Relaxed structures: Al3B2As5

Biaxial strain was applied to Al3B2As5 in the (10-10) plane. Positive strain is tensile. Indices refer to the conventional cell of the ordered crystal (R3m). On the cubic axes of the simpler crystal in which B and Al aren't told apart, (10-10) is of the type {211}. The atoms and the rest of the lattice relaxed, so that the only stress is the imposed one.

Al3B2As5 (R3m), relaxed in HSE06 (our DFT code):
{"group": "R3m", "cell": {"a": 3.755, "c": 46.925}, "sites": [["Al", "3a", 0, 0, 0.4002], ["Al", "3a", 0, 0, 0.806], ["Al", "3a", 0, 0, 0.9945], ["As", "3a", 0, 0, 0.0464], ["As", "3a", 0, 0, 0.2495], ["As", "3a", 0, 0, 0.4521], ["As", "3a", 0, 0, 0.6407], ["As", "3a", 0, 0, 0.8586], ["B", "3a", 0, 0, 0.2055], ["B", "3a", 0, 0, 0.5964]]}

Al3B2As5 (R3m), relaxed in MS0 (VASP):
{"group": "R3m", "cell": {"a": 3.771, "c": 46.958}, "sites": [["Al", "3a", 0, 0, 0.0056], ["Al", "3a", 0, 0, 0.1942], ["Al", "3a", 0, 0, 0.5999], ["As", "3a", 0, 0, 0.1415], ["As", "3a", 0, 0, 0.3591], ["As", "3a", 0, 0, 0.5479], ["As", "3a", 0, 0, 0.7504], ["As", "3a", 0, 0, 0.9536], ["B", "3a", 0, 0, 0.4034], ["B", "3a", 0, 0, 0.7944]]}

Al3B2As5 (R3m), relaxed in r2SCANh (our DFT code):
{"group": "R3m", "cell": {"a": 3.756, "c": 46.806}, "sites": [["Al", "3a", 0, 0, 0.0054], ["Al", "3a", 0, 0, 0.1942], ["Al", "3a", 0, 0, 0.5998], ["As", "3a", 0, 0, 0.1416], ["As", "3a", 0, 0, 0.359], ["As", "3a", 0, 0, 0.5479], ["As", "3a", 0, 0, 0.7505], ["As", "3a", 0, 0, 0.9535], ["B", "3a", 0, 0, 0.4034], ["B", "3a", 0, 0, 0.7945]]}

Al3B2As5 (R3m), -2.4% biaxial strain in the (10-10) plane, relaxed in HSE06 (our DFT code):
{"group": "Cm", "cell": {"a": 6.599, "b": 3.665, "c": 15.441, "beta": 98.65}, "sites": [["Al", "2a", 0.0069, 0, 0.0164], ["Al", "2a", 0.1016, 0.5, 0.7994], ["Al", "2a", 0.1973, 0, 0.5824], ["As", "2a", 0.0466, 0.5, 0.6431], ["As", "2a", 0.1425, 0, 0.4243], ["As", "2a", 0.2507, 0.5, 0.2513], ["As", "2a", 0.3563, 0, 0.0771], ["As", "2a", 0.4509, 0.5, 0.8601], ["B", "2a", 0.2944, 0.5, 0.3846], ["B", "2a", 0.4027, 0, 0.2113]]}

Al3B2As5 (R3m), -2.4% biaxial strain in the (10-10) plane, relaxed in PBEsol (our DFT code):
{"group": "Cm", "cell": {"a": 6.594, "b": 3.657, "c": 15.436, "beta": 98.69}, "sites": [["Al", "2a", 0.303, 0.5, 0.4182], ["Al", "2a", 0.3985, 0, 0.2008], ["Al", "2a", 0.493, 0.5, 0.9835], ["As", "2a", 0.0492, 0, 0.1397], ["As", "2a", 0.1435, 0.5, 0.9223], ["As", "2a", 0.2489, 0, 0.7486], ["As", "2a", 0.3578, 0.5, 0.5764], ["As", "2a", 0.4536, 0, 0.3571], ["B", "2a", 0.0968, 0.5, 0.7882], ["B", "2a", 0.2056, 0, 0.6154]]}

Al3B2As5 (R3m), -2.4% biaxial strain in the (10-10) plane, relaxed in r2SCAN (our DFT code):
{"group": "Cm", "cell": {"a": 6.621, "b": 3.676, "c": 15.421, "beta": 98.69}, "sites": [["Al", "2a", 0.0063, 0, 0.0162], ["Al", "2a", 0.1019, 0.5, 0.7997], ["Al", "2a", 0.198, 0, 0.5832], ["As", "2a", 0.0471, 0.5, 0.6431], ["As", "2a", 0.1433, 0, 0.425], ["As", "2a", 0.2508, 0.5, 0.2514], ["As", "2a", 0.3556, 0, 0.0762], ["As", "2a", 0.4509, 0.5, 0.8597], ["B", "2a", 0.2942, 0.5, 0.3848], ["B", "2a", 0.4019, 0, 0.2108]]}

Al3B2As5 (R3m), -2.4% biaxial strain in the (10-10) plane, relaxed in MS0 (VASP):
{"group": "Cm", "cell": {"a": 6.627, "b": 3.68, "c": 15.453, "beta": 98.67}, "sites": [["Al", "2a", 0.0066, 0, 0.0166], ["Al", "2a", 0.1019, 0.5, 0.7998], ["Al", "2a", 0.1977, 0, 0.583], ["As", "2a", 0.047, 0.5, 0.6431], ["As", "2a", 0.1429, 0, 0.4246], ["As", "2a", 0.2506, 0.5, 0.2512], ["As", "2a", 0.3559, 0, 0.0766], ["As", "2a", 0.4511, 0.5, 0.8599], ["B", "2a", 0.2941, 0.5, 0.3843], ["B", "2a", 0.4021, 0, 0.2109]]}

Al3B2As5 (R3m), -2.4% biaxial strain in the (10-10) plane, relaxed in r2SCANh (our DFT code):
{"group": "Cm", "cell": {"a": 6.602, "b": 3.666, "c": 15.403, "beta": 98.68}, "sites": [["Al", "2a", 0.0065, 0, 0.0161], ["Al", "2a", 0.1018, 0.5, 0.7996], ["Al", "2a", 0.1978, 0, 0.5831], ["As", "2a", 0.047, 0.5, 0.6432], ["As", "2a", 0.1431, 0, 0.4249], ["As", "2a", 0.2508, 0.5, 0.2513], ["As", "2a", 0.3558, 0, 0.0764], ["As", "2a", 0.4509, 0.5, 0.8598], ["B", "2a", 0.2943, 0.5, 0.3847], ["B", "2a", 0.4021, 0, 0.2109]]}

Al3B2As5 (R3m), -1.2% biaxial strain in the (10-10) plane, relaxed in HSE06 (our DFT code):
{"group": "Cm", "cell": {"a": 6.549, "b": 3.71, "c": 15.615, "beta": 98.26}, "sites": [["Al", "2a", 0.0061, 0, 0.0164], ["Al", "2a", 0.1006, 0.5, 0.7993], ["Al", "2a", 0.1957, 0, 0.5822], ["As", "2a", 0.0474, 0.5, 0.6434], ["As", "2a", 0.142, 0, 0.4243], ["As", "2a", 0.2505, 0.5, 0.2514], ["As", "2a", 0.3578, 0, 0.0775], ["As", "2a", 0.4523, 0.5, 0.8605], ["B", "2a", 0.2945, 0.5, 0.384], ["B", "2a", 0.4031, 0, 0.211]]}

Al3B2As5 (R3m), -1.2% biaxial strain in the (10-10) plane, relaxed in PBEsol (our DFT code):
{"group": "Cm", "cell": {"a": 6.54, "b": 3.702, "c": 15.609, "beta": 98.27}, "sites": [["Al", "2a", 0.0061, 0, 0.0165], ["Al", "2a", 0.1006, 0.5, 0.7991], ["Al", "2a", 0.1955, 0, 0.5816], ["As", "2a", 0.0472, 0.5, 0.6433], ["As", "2a", 0.1418, 0, 0.4237], ["As", "2a", 0.2507, 0.5, 0.2515], ["As", "2a", 0.3579, 0, 0.0782], ["As", "2a", 0.4523, 0.5, 0.8608], ["B", "2a", 0.2945, 0.5, 0.384], ["B", "2a", 0.4034, 0, 0.2115]]}

Al3B2As5 (R3m), -1.2% biaxial strain in the (10-10) plane, relaxed in r2SCAN (our DFT code):
{"group": "Cm", "cell": {"a": 6.569, "b": 3.721, "c": 15.595, "beta": 98.3}, "sites": [["Al", "2a", 0.0058, 0, 0.0162], ["Al", "2a", 0.1007, 0.5, 0.7996], ["Al", "2a", 0.1962, 0, 0.583], ["As", "2a", 0.0477, 0.5, 0.6435], ["As", "2a", 0.1426, 0, 0.425], ["As", "2a", 0.2506, 0.5, 0.2514], ["As", "2a", 0.3573, 0, 0.0766], ["As", "2a", 0.4521, 0.5, 0.8601], ["B", "2a", 0.2945, 0.5, 0.3842], ["B", "2a", 0.4026, 0, 0.2105]]}

Al3B2As5 (R3m), -1.2% biaxial strain in the (10-10) plane, relaxed in MS0 (VASP):
{"group": "Cm", "cell": {"a": 6.577, "b": 3.726, "c": 15.628, "beta": 98.28}, "sites": [["Al", "2a", 0.0059, 0, 0.0166], ["Al", "2a", 0.1009, 0.5, 0.7998], ["Al", "2a", 0.196, 0, 0.5827], ["As", "2a", 0.0476, 0.5, 0.6434], ["As", "2a", 0.1423, 0, 0.4246], ["As", "2a", 0.2505, 0.5, 0.2512], ["As", "2a", 0.3575, 0, 0.077], ["As", "2a", 0.4524, 0.5, 0.8603], ["B", "2a", 0.2943, 0.5, 0.3837], ["B", "2a", 0.4027, 0, 0.2106]]}

Al3B2As5 (R3m), -1.2% biaxial strain in the (10-10) plane, relaxed in r2SCANh (our DFT code):
{"group": "Cm", "cell": {"a": 6.551, "b": 3.711, "c": 15.577, "beta": 98.29}, "sites": [["Al", "2a", 0.0058, 0, 0.0162], ["Al", "2a", 0.1007, 0.5, 0.7995], ["Al", "2a", 0.1961, 0, 0.5828], ["As", "2a", 0.0476, 0.5, 0.6435], ["As", "2a", 0.1424, 0, 0.4249], ["As", "2a", 0.2506, 0.5, 0.2514], ["As", "2a", 0.3574, 0, 0.0768], ["As", "2a", 0.4522, 0.5, 0.8602], ["B", "2a", 0.2945, 0.5, 0.3841], ["B", "2a", 0.4027, 0, 0.2106]]}

Al3B2As5 (R3m), +1.2% biaxial strain in the (10-10) plane, relaxed in HSE06 (our DFT code):
{"group": "Cm", "cell": {"a": 6.462, "b": 3.8, "c": 15.967, "beta": 97.54}, "sites": [["Al", "2a", 0.3077, 0.5, 0.4181], ["Al", "2a", 0.4011, 0, 0.2006], ["Al", "2a", 0.4949, 0.5, 0.9834], ["As", "2a", 0.0452, 0, 0.1388], ["As", "2a", 0.1391, 0.5, 0.9218], ["As", "2a", 0.2494, 0, 0.7485], ["As", "2a", 0.3593, 0.5, 0.5757], ["As", "2a", 0.4518, 0, 0.3562], ["B", "2a", 0.0958, 0.5, 0.7897], ["B", "2a", 0.2057, 0, 0.6172]]}

Al3B2As5 (R3m), +1.2% biaxial strain in the (10-10) plane, relaxed in PBEsol (our DFT code):
{"group": "Cm", "cell": {"a": 6.445, "b": 3.792, "c": 15.959, "beta": 97.51}, "sites": [["Al", "2a", 0.0053, 0, 0.0167], ["Al", "2a", 0.0988, 0.5, 0.7991], ["Al", "2a", 0.1921, 0, 0.5813], ["As", "2a", 0.0483, 0.5, 0.6438], ["As", "2a", 0.1405, 0, 0.4237], ["As", "2a", 0.2504, 0.5, 0.2516], ["As", "2a", 0.3614, 0, 0.0789], ["As", "2a", 0.455, 0.5, 0.8615], ["B", "2a", 0.2942, 0.5, 0.3827], ["B", "2a", 0.4041, 0, 0.2107]]}

Al3B2As5 (R3m), +1.2% biaxial strain in the (10-10) plane, relaxed in r2SCAN (our DFT code):
{"group": "Cm", "cell": {"a": 6.48, "b": 3.811, "c": 15.946, "beta": 97.58}, "sites": [["Al", "2a", 0.0053, 0, 0.0163], ["Al", "2a", 0.0989, 0.5, 0.7996], ["Al", "2a", 0.1924, 0, 0.5827], ["As", "2a", 0.0481, 0.5, 0.6439], ["As", "2a", 0.1407, 0, 0.425], ["As", "2a", 0.2505, 0.5, 0.2516], ["As", "2a", 0.3609, 0, 0.0773], ["As", "2a", 0.4546, 0.5, 0.8608], ["B", "2a", 0.2944, 0.5, 0.383], ["B", "2a", 0.4042, 0, 0.2098]]}

Al3B2As5 (R3m), +1.2% biaxial strain in the (10-10) plane, relaxed in MS0 (VASP):
{"group": "Cm", "cell": {"a": 6.49, "b": 3.816, "c": 15.98, "beta": 97.58}, "sites": [["Al", "2a", 0.3076, 0.5, 0.4175], ["Al", "2a", 0.401, 0, 0.2002], ["Al", "2a", 0.4946, 0.5, 0.9832], ["As", "2a", 0.0454, 0, 0.139], ["As", "2a", 0.1391, 0.5, 0.9223], ["As", "2a", 0.2495, 0, 0.7486], ["As", "2a", 0.3593, 0.5, 0.5754], ["As", "2a", 0.4519, 0, 0.3562], ["B", "2a", 0.0958, 0.5, 0.7901], ["B", "2a", 0.2057, 0, 0.6174]]}

Al3B2As5 (R3m), +1.2% biaxial strain in the (10-10) plane, relaxed in r2SCANh (our DFT code):
{"group": "Cm", "cell": {"a": 6.464, "b": 3.801, "c": 15.928, "beta": 97.56}, "sites": [["Al", "2a", 0.0052, 0, 0.0163], ["Al", "2a", 0.0989, 0.5, 0.7995], ["Al", "2a", 0.1924, 0, 0.5825], ["As", "2a", 0.0481, 0.5, 0.6439], ["As", "2a", 0.1408, 0, 0.4249], ["As", "2a", 0.2505, 0.5, 0.2515], ["As", "2a", 0.3608, 0, 0.0774], ["As", "2a", 0.4547, 0.5, 0.8609], ["B", "2a", 0.2944, 0.5, 0.383], ["B", "2a", 0.4042, 0, 0.2099]]}

Al3B2As5 (R3m), +2.4% biaxial strain in the (10-10) plane, relaxed in HSE06 (our DFT code):
{"group": "Cm", "cell": {"a": 6.424, "b": 3.845, "c": 16.144, "beta": 97.22}, "sites": [["Al", "2a", 0.3094, 0.5, 0.4181], ["Al", "2a", 0.402, 0, 0.2005], ["Al", "2a", 0.4951, 0.5, 0.9832], ["As", "2a", 0.0441, 0, 0.1386], ["As", "2a", 0.1374, 0.5, 0.9216], ["As", "2a", 0.2493, 0, 0.7484], ["As", "2a", 0.3601, 0.5, 0.5758], ["As", "2a", 0.4516, 0, 0.356], ["B", "2a", 0.0952, 0.5, 0.79], ["B", "2a", 0.2059, 0, 0.6178]]}

Al3B2As5 (R3m), +2.4% biaxial strain in the (10-10) plane, relaxed in PBEsol (our DFT code):
{"group": "Cm", "cell": {"a": 6.404, "b": 3.837, "c": 16.135, "beta": 97.16}, "sites": [["Al", "2a", 0.3098, 0.5, 0.4187], ["Al", "2a", 0.402, 0, 0.2008], ["Al", "2a", 0.4947, 0.5, 0.9831], ["As", "2a", 0.0438, 0, 0.1382], ["As", "2a", 0.1366, 0.5, 0.9208], ["As", "2a", 0.2496, 0, 0.7484], ["As", "2a", 0.3605, 0.5, 0.5764], ["As", "2a", 0.4515, 0, 0.3561], ["B", "2a", 0.0954, 0.5, 0.7896], ["B", "2a", 0.2062, 0, 0.6179]]}

Al3B2As5 (R3m), +2.4% biaxial strain in the (10-10) plane, relaxed in r2SCAN (our DFT code):
{"group": "Cm", "cell": {"a": 6.442, "b": 3.856, "c": 16.123, "beta": 97.26}, "sites": [["Al", "2a", 0.3096, 0.5, 0.4173], ["Al", "2a", 0.4019, 0, 0.2003], ["Al", "2a", 0.4947, 0.5, 0.9835], ["As", "2a", 0.0443, 0, 0.139], ["As", "2a", 0.1372, 0.5, 0.9225], ["As", "2a", 0.2494, 0, 0.7484], ["As", "2a", 0.3604, 0.5, 0.575], ["As", "2a", 0.4519, 0, 0.3559], ["B", "2a", 0.0949, 0.5, 0.7905], ["B", "2a", 0.2058, 0, 0.6176]]}

Al3B2As5 (R3m), +2.4% biaxial strain in the (10-10) plane, relaxed in MS0 (VASP):
{"group": "Cm", "cell": {"a": 6.453, "b": 3.861, "c": 16.158, "beta": 97.27}, "sites": [["Al", "2a", 0.3095, 0.5, 0.4175], ["Al", "2a", 0.4019, 0, 0.2001], ["Al", "2a", 0.4947, 0.5, 0.983], ["As", "2a", 0.0444, 0, 0.1388], ["As", "2a", 0.1373, 0.5, 0.922], ["As", "2a", 0.2493, 0, 0.7486], ["As", "2a", 0.3602, 0.5, 0.5755], ["As", "2a", 0.4519, 0, 0.3561], ["B", "2a", 0.0949, 0.5, 0.7904], ["B", "2a", 0.2058, 0, 0.618]]}

Al3B2As5 (R3m), +2.4% biaxial strain in the (10-10) plane, relaxed in r2SCANh (our DFT code):
{"group": "Cm", "cell": {"a": 6.426, "b": 3.846, "c": 16.105, "beta": 97.24}, "sites": [["Al", "2a", 0.3094, 0.5, 0.4175], ["Al", "2a", 0.4019, 0, 0.2004], ["Al", "2a", 0.4949, 0.5, 0.9835], ["As", "2a", 0.0443, 0, 0.1389], ["As", "2a", 0.1374, 0.5, 0.9223], ["As", "2a", 0.2493, 0, 0.7484], ["As", "2a", 0.3602, 0.5, 0.5751], ["As", "2a", 0.4518, 0, 0.3559], ["B", "2a", 0.095, 0.5, 0.7904], ["B", "2a", 0.2058, 0, 0.6176]]}

Al3B2As5 (R3m), +2.4% biaxial strain in the (10-10) plane, other dimensions held, relaxed in HSE06 (our DFT code):
{"group": "Cm", "cell": {"a": 6.503, "b": 3.845, "c": 16.163, "beta": 97.71}, "sites": [["Al", "2a", 0.3079, 0.5, 0.4177], ["Al", "2a", 0.4015, 0, 0.2003], ["Al", "2a", 0.4958, 0.5, 0.9831], ["As", "2a", 0.0448, 0, 0.1388], ["As", "2a", 0.1393, 0.5, 0.9219], ["As", "2a", 0.2496, 0, 0.7485], ["As", "2a", 0.359, 0.5, 0.5757], ["As", "2a", 0.4511, 0, 0.3562], ["B", "2a", 0.0958, 0.5, 0.7902], ["B", "2a", 0.2052, 0, 0.6177]]}

Al3B2As5 (R3m), +2.4% biaxial strain in the (10-10) plane, other dimensions held, relaxed in PBEsol (our DFT code):
{"group": "Cm", "cell": {"a": 6.491, "b": 3.837, "c": 16.155, "beta": 97.7}, "sites": [["Al", "2a", 0.308, 0.5, 0.4183], ["Al", "2a", 0.4015, 0, 0.2005], ["Al", "2a", 0.4957, 0.5, 0.983], ["As", "2a", 0.0445, 0, 0.1385], ["As", "2a", 0.1388, 0.5, 0.9212], ["As", "2a", 0.2499, 0, 0.7484], ["As", "2a", 0.3593, 0.5, 0.5763], ["As", "2a", 0.451, 0, 0.3562], ["B", "2a", 0.096, 0.5, 0.7898], ["B", "2a", 0.2054, 0, 0.6178]]}

Al3B2As5 (R3m), +2.4% biaxial strain in the (10-10) plane, other dimensions held, relaxed in r2SCAN (our DFT code):
{"group": "Cm", "cell": {"a": 6.523, "b": 3.856, "c": 16.141, "beta": 97.74}, "sites": [["Al", "2a", 0.3079, 0.5, 0.4169], ["Al", "2a", 0.4014, 0, 0.2001], ["Al", "2a", 0.4954, 0.5, 0.9834], ["As", "2a", 0.0449, 0, 0.1392], ["As", "2a", 0.1391, 0.5, 0.9228], ["As", "2a", 0.2497, 0, 0.7485], ["As", "2a", 0.3592, 0.5, 0.5749], ["As", "2a", 0.4514, 0, 0.356], ["B", "2a", 0.0956, 0.5, 0.7907], ["B", "2a", 0.2052, 0, 0.6175]]}

Al3B2As5 (R3m), +2.4% biaxial strain in the (10-10) plane, other dimensions held, relaxed in MS0 (VASP):
{"group": "Cm", "cell": {"a": 6.532, "b": 3.861, "c": 16.176, "beta": 97.74}, "sites": [["Al", "2a", 0.3079, 0.5, 0.4171], ["Al", "2a", 0.4014, 0, 0.1999], ["Al", "2a", 0.4954, 0.5, 0.9828], ["As", "2a", 0.045, 0, 0.1391], ["As", "2a", 0.1391, 0.5, 0.9223], ["As", "2a", 0.2496, 0, 0.7486], ["As", "2a", 0.3592, 0.5, 0.5754], ["As", "2a", 0.4515, 0, 0.3562], ["B", "2a", 0.0956, 0.5, 0.7905], ["B", "2a", 0.2052, 0, 0.6179]]}

Al3B2As5 (R3m), +2.4% biaxial strain in the (10-10) plane, other dimensions held, relaxed in r2SCANh (our DFT code):
{"group": "Cm", "cell": {"a": 6.505, "b": 3.846, "c": 16.123, "beta": 97.73}, "sites": [["Al", "2a", 0.3079, 0.5, 0.4171], ["Al", "2a", 0.4015, 0, 0.2001], ["Al", "2a", 0.4956, 0.5, 0.9833], ["As", "2a", 0.0449, 0, 0.1391], ["As", "2a", 0.1393, 0.5, 0.9227], ["As", "2a", 0.2496, 0, 0.7485], ["As", "2a", 0.3591, 0.5, 0.575], ["As", "2a", 0.4513, 0, 0.356], ["B", "2a", 0.0957, 0.5, 0.7906], ["B", "2a", 0.2051, 0, 0.6175]]}
